MnFeCoPt (Amm2)

This crystal was built from MnFeCoPd (Cm; itself made from FePd by substitution) by replacing Pd by Pt.

We optimised the atoms and lattice with plane-wave PBE in GPAW, keeping the symmetry.

Computing times, on virtual CPUs of a shared server
Method | k-points | One run
PBE (GPAW) | 7×7×9 | 3.4 min on 8 CPUs
One run is the wall time to compute the 8-atom cell from scratch, at fixed geometry with those k-points, plus any analysis of its bands, orbitals and charges, which differs between methods.

The density of states is a broadened average over interpolated bands, and can be 20% or more from the value at the Fermi level itself. The formation energy's elemental references include antiferromagnetic fcc Mn. The spins were started parallel, and another order may lie lower.

The crystal is orthorhombic (Amm2). Its primitive cell in fractional coordinates:
a, b, c = 5.201, 5.201, 4.215 Å; α, β, γ = 90°, 90°, 69.9°
Mn 0.5157 0.9903 0
Mn 0.9903 0.5157 0
Fe 0.2181 0.7728 0.5
Fe 0.7728 0.2181 0.5
Co 0.0047 0.0047 0
Co 0.7416 0.7416 0.5
Pt 0.5004 0.5004 0
Pt 0.2565 0.2565 0.5

Formation energy (eV/atom): PBE gives −0.088
Spin moment per atom (μB): PBE gives 2.20
Volume per atom (Å³): PBE gives 13.38
Density of states at E_F (states/eV per atom): PBE gives 0.78

It has no band gap in PBE. The machine-learned potential MACE-MPA-0 has no result, as it relaxes the parent to another structure.